Crystal record: Co2CuPtTi2Si6 (Pm)

Co2CuPtTi2Si6 was derived from CoPtNiSi3 (R3m; itself made from NiSi2 by substitution) by making a 1 + 1 superlattice of Pt and Cu (11-20) planes (on the ordered crystal's own axes), then replacing Ni by Ti.

We optimised the atoms and lattice with plane-wave r2SCAN in VASP, keeping the symmetry. For comparison we relaxed it with PBEsol (VASP) and the machine-learned potential MACE-MPA-0.

Computing times, on virtual CPUs of a shared AMD EPYC server
Method | k-points | One run
r2SCAN (VASP) | 8×5×5 | not given
r2SCAN (GPAW) | 8×5×5 | 8.9 min on 8 CPUs
PBEsol (VASP) | 8×5×5 | not given
MACE-MPA-0 | n/a | under 1 s on 1 CPU
One run is the wall time to compute the 12-atom cell from scratch, at fixed geometry with those k-points, plus any analysis of its bands, orbitals and charges, which differs between methods.

The cell's proportions changed by 29% as it relaxed. The properties listed below are for a state with no moment on Co. The density of states is a broadened average over interpolated bands, and can be 20% or more from the value at the Fermi level itself. A review of the runs doubts the formation energy and volume per atom, as the cell's symmetry or starting geometry may have kept it from a lower structure.

Formation energy (eV/atom): r2SCAN gives −0.250, PBEsol gives −0.335, MACE-MPA-0 gives −0.322
Volume per atom (Å³): r2SCAN gives 14.87, PBEsol gives 14.61, MACE-MPA-0 gives 15.12
Bulk modulus (GPa): MACE-MPA-0 gives 113
Density of states within 0.4 eV of E_F (states/eV per atom): r2SCAN gives 0.61, PBEsol gives 0.67

It has no band gap in r2SCAN, and the states at the Fermi level are mainly Co d and Ti d.

At 0 K, MACE-MPA-0 finds no imaginary vibration in a supercell of 48 atoms.

Monoclinic, Pm (No. 6), with a = 6.231 Å, b = 3.629 Å, c = 8.160 Å, β = 104.7°
Si 1a (0.609, 0, 0.786), 1b (0.083, 1/2, 0.798), 1a (0.128, 0, 0.381), 1b (0.616, 1/2, 0.358), 1a (0.397, 0, 0.196), 1b (0.903, 1/2, 0.201)
Co 1a (0.506, 0, 0.479), 1b (0.981, 1/2, 0.481)
Ti 1a (0.000, 0, 0.007), 1b (0.502, 1/2, 0.002)
Cu 1a (0.897, 0, 0.652)
Pt 1b (0.379, 1/2, 0.658)